Relaxed structures: KLaTi2O6

The amount of N in KLaTi2O6 was varied, by putting it in place of one O atom (site 2 of 3) in cells of 40, 20 and 10 atoms. In each cell the atoms and the lattice relaxed.

N substituting for O (site 2 of 3) in KLaTi2O6 (P4/mmm), 4.17% N, spin-polarized, relaxed in LDA (VASP):
{"group": "I4/mmm", "cell": {"a": 7.709, "c": 15.559}, "sites": [["K", "8h", 0.248, 0.248, 0.5], ["La", "8f", 0.25, 0.25, 0.25], ["N", "2a", 0, 0, 0], ["O", "2b", 0, 0, 0.5], ["O", "4c", 0, 0.5, 0], ["O", "4d", 0, 0.5, 0.25], ["O", "4e", 0, 0, 0.2521], ["O", "16n", 0, 0.2506, 0.3649], ["O", "16n", 0, 0.2506, 0.1365], ["Ti", "4e", 0, 0, 0.1223], ["Ti", "4e", 0, 0, 0.3781], ["Ti", "8g", 0, 0.5, 0.1215]]}

N substituting for O (site 2 of 3) in KLaTi2O6 (P4/mmm), 8.33% N, spin-polarized, relaxed in LDA (VASP):
{"group": "P4/mmm", "cell": {"a": 5.451, "c": 7.821}, "sites": [["K", "2f", 0, 0.5, 0], ["La", "2e", 0, 0.5, 0.5], ["N", "1c", 0.5, 0.5, 0], ["O", "1a", 0, 0, 0], ["O", "1b", 0, 0, 0.5], ["O", "1d", 0.5, 0.5, 0.5], ["O", "8r", 0.2491, 0.2491, 0.2721], ["Ti", "2g", 0, 0, 0.2428], ["Ti", "2h", 0.5, 0.5, 0.2464]]}

N substituting for O (site 2 of 3) in KLaTi2O6 (P4/mmm), 16.7% N, spin-polarized, relaxed in LDA (VASP):
10
Lattice="3.862 0 0 0 0 -3.862 0 7.8607 0" pbc="T T T"
K 1.931 0 -2.209
O 0 2.133 -2.209
La 1.931 3.93 -2.209
O 0 5.728 -2.209
N 0 0 -0.278
Ti 0 1.924 -0.278
O 1.931 2.133 -0.278
O 0 3.93 -0.278
O 1.931 5.728 -0.278
Ti 0 5.936 -0.278
